Relaxed structures: GeSi3

In GeSi3, every Ge atom was replaced by C or Sn. Each began in the structure of GeSi3, and the atoms and the lattice relaxed within its symmetry.

CSi3 (P3m1), relaxed in PBEsol (GPAW):
{"group": "P3m1", "cell": {"a": 3.376, "c": 5.902}, "sites": [["C", "1b", "1/3", "2/3", 0.4364], ["Si", "1b", "1/3", "2/3", 0.1117], ["Si", "1c", "2/3", "1/3", 0.5268], ["Si", "1c", "2/3", "1/3", 0.925]]}

SnSi3 (P3m1), held on the lattice of GeSi3, relaxed in PBEsol (GPAW):
{"group": "P3m1", "cell": {"a": 3.871, "c": 6.393}, "sites": [["Si", "1b", "1/3", "2/3", 0.0419], ["Si", "1c", "2/3", "1/3", 0.5859], ["Si", "1c", "2/3", "1/3", 0.9415], ["Sn", "1b", "1/3", "2/3", 0.4306]]}
